Monoclinic In3Ga2 from first principles

This crystal was derived from In3Sn2 (C2/m; itself made from In by substitution) by replacing Sn by Ga.

Method
PBE: plane-wave DFT (GPAW), gave the structure

Computing times, on virtual CPUs of a shared server
Method | k-points | One run
PBE (GPAW) | 8×8×11 | 3.5 min on 6 CPUs
One run is the wall time to compute the 5-atom cell from scratch, at fixed geometry with those k-points, plus any analysis of its bands, orbitals and charges, which differs between methods.

The density of states is a broadened average over interpolated bands, and can be 20% or more from the value at the Fermi level itself.

Structure
data_In3Ga2
_symmetry_space_group_name_H-M 'C2/m'
_symmetry_Int_Tables_number 12
_cell_length_a 16.439
_cell_length_b 4.317
_cell_length_c 3.391
_cell_angle_alpha 90
_cell_angle_beta 97.33
_cell_angle_gamma 90
loop_
_atom_site_label
_atom_site_fract_x
_atom_site_fract_y
_atom_site_fract_z
In1 0.196 0 0.2011
In2 0 0 0
Ga1 0.4053 0 0.4093

Properties
Method | Formation energy (eV/atom) | Volume per atom (Å³) | Density of states at E_F (states/eV per atom)
PBE | 0.029 | 23.87 | 0.41

It has no band gap in PBE, and the states at the Fermi level are mainly In p and Ga p. Local-orbital PBE in the program SIESTA has no result, as it relaxes the crystal to another structure.

Stability
The machine-learned potential MACE-MPA-0 relaxes the crystal into a higher symmetry, or very nearly so. In PBE it is unstable against its elements.